Relaxed structures: ZrTiC2

Films of ZrTiC2 with (11-20) faces were cut to different thicknesses. Each has the bulk's composition, and bare surfaces. Indices refer to the conventional cell of the ordered crystal (R-3m). On the cubic axes of the simpler crystal in which Ti and Zr aren't told apart, (11-20) is of the type {110}. The in-plane lattice was held at the bulk's, and all atoms relaxed.

The (11-20) surface of ZrTiC2 (R-3m), 4.8 Å film, relaxed in PBE (VASP):
12
Lattice="5.5332 0.0001 0 -1.8644 5.2412 0 0 0 16.2119" pbc="T T F"
C 1.059 1.298 6.543
Zr -0.932 2.621 6.536
C 2.61 3.944 6.543
Ti 2.767 0 6.714
Zr 0 0 8.106
C 3.66 1.345 8.106
Ti 1.834 2.621 8.106
C 0.008 3.896 8.106
Ti 2.767 0 9.498
C 1.059 1.298 9.669
Zr -0.932 2.621 9.676
C 2.61 3.944 9.669

The (11-20) surface of ZrTiC2 (R-3m), 6.4 Å film, relaxed in PBE (VASP):
16
Lattice="5.5332 0.0001 0 -1.8644 5.2412 0 0 0 17.8178" pbc="T T F"
Zr -0.932 2.621 6.525
C 1.061 1.29 6.607
C 2.608 3.952 6.607
Ti 2.767 0 6.778
Ti 1.834 2.621 7.936
Zr 0 0 8.047
C 3.657 1.347 7.992
C 0.011 3.894 7.992
C 0.944 1.273 9.825
Zr -0.932 2.621 9.771
C 2.725 3.968 9.825
Ti 2.767 0 9.881
Ti 1.834 2.621 11.039
C 3.54 1.331 11.211
C 0.129 3.91 11.211
Zr 0 0 11.293

The (11-20) surface of ZrTiC2 (R-3m), 8.0 Å film, relaxed in PBE (VASP):
20
Lattice="5.5332 0.0001 0 -1.8644 5.2412 0 0 0 19.4237" pbc="T T F"
C 1.068 1.302 6.549
Zr -0.932 2.621 6.541
C 2.601 3.939 6.549
Ti 2.767 0 6.746
C 3.642 1.321 8.047
C 0.027 3.92 8.047
Zr 0 0 8.078
Ti 1.834 2.621 8.082
Ti 2.767 0 9.712
C 0.995 1.323 9.712
Zr -0.932 2.621 9.712
C 2.674 3.918 9.712
Zr 0 0 11.345
Ti 1.834 2.621 11.342
C 3.642 1.321 11.377
C 0.027 3.92 11.377
Ti 2.767 0 12.677
C 1.068 1.302 12.875
Zr -0.932 2.621 12.883
C 2.601 3.939 12.875

The (11-20) surface of ZrTiC2 (R-3m), 9.6 Å film, relaxed in PBE (VASP):
24
Lattice="5.5332 0.0001 0 -1.8644 5.2412 0 0 0 21.0296" pbc="T T F"
Zr -0.932 2.621 6.536
C 1.081 1.284 6.58
C 2.588 3.958 6.58
Ti 2.767 0 6.768
C 3.657 1.34 8.021
Ti 1.834 2.621 8.036
C 0.012 3.901 8.021
Zr 0 0 8.056
C 0.998 1.332 9.746
Zr -0.932 2.621 9.73
C 2.671 3.91 9.746
Ti 2.767 0 9.825
Ti 1.834 2.621 11.205
Zr 0 0 11.3
C 3.603 1.289 11.284
C 0.066 3.952 11.284
Ti 2.767 0 12.994
C 0.944 1.281 13.008
Zr -0.932 2.621 12.973
C 2.725 3.961 13.008
Ti 1.834 2.621 14.262
C 3.52 1.337 14.45
C 0.149 3.904 14.45
Zr 0 0 14.494
